Relaxed structures: NiPt

Films of NiPt with (100) faces were cut to different thicknesses. Each has the bulk's composition, and bare surfaces. Indices refer to the conventional cell of the ordered crystal (C2/m). On the cubic axes of the simpler crystal in which Ni and Pt aren't told apart, (100) is of the type {111}. The in-plane lattice was held at the bulk's, and all atoms relaxed.

NiPt (C2/m), spin-polarized, relaxed in PBE:
{"group": "C2/m", "cell": {"a": 8.903, "b": 2.725, "c": 4.53, "beta": 101.78}, "sites": [["Ni", "4i", 0.1303, 0.5, 0.8705], ["Pt", "4i", 0.1202, 0, 0.3552]]}

The (100) surface of NiPt (C2/m), 4.4 Å film, spin-polarized, relaxed in PBE:
4
Lattice="2.7246 0 0 0 4.5299 0 0 0 15.2629" pbc="T T F"
Pt 0 3.149 6.517
Ni 1.362 0.843 6.612
Ni 0 0.068 8.651
Pt 1.362 2.293 8.746

The (100) surface of NiPt (C2/m), 8.7 Å film, spin-polarized, relaxed in PBE:
8
Lattice="2.7246 0 0 0 4.5299 0 0 0 19.6211" pbc="T T F"
Pt 0 3.145 6.512
Ni 1.362 0.838 6.624
Ni 0 0.103 8.713
Pt 1.362 2.318 8.751
Ni 0 1.721 10.908
Pt 1.362 4.036 10.87
Ni 1.362 0.985 12.997
Pt 0 3.209 13.109

The (100) surface of NiPt (C2/m), 13.1 Å film, spin-polarized, relaxed in PBE:
12
Lattice="2.7246 0 0 0 4.5299 0 0 0 23.9794" pbc="T T F"
Pt 0 3.158 6.509
Ni 1.362 0.858 6.623
Ni 0 0.115 8.697
Pt 1.362 2.33 8.757
Ni 0 1.739 10.928
Pt 1.362 4.059 10.868
Ni 1.362 0.996 13.051
Pt 0 3.207 13.111
Pt 0 0.406 15.223
Ni 1.362 2.62 15.283
Ni 0 1.878 17.357
Pt 1.362 4.107 17.47

The (100) surface of NiPt (C2/m), 17.4 Å film, spin-polarized, relaxed in PBE:
16
Lattice="2.7246 0 0 0 4.5299 0 0 0 28.3376" pbc="T T F"
Pt 0 3.171 6.508
Ni 1.362 0.869 6.622
Ni 0 0.127 8.698
Pt 1.362 2.341 8.755
Ni 0 1.754 10.927
Pt 1.362 4.07 10.867
Ni 1.362 1.009 13.036
Pt 0 3.22 13.117
Pt 0 0.428 15.221
Ni 1.362 2.638 15.301
Ni 0 1.894 17.41
Pt 1.362 4.108 17.471
Pt 1.362 1.307 19.583
Ni 0 3.521 19.64
Ni 1.362 2.778 21.715
Pt 0 0.477 21.829
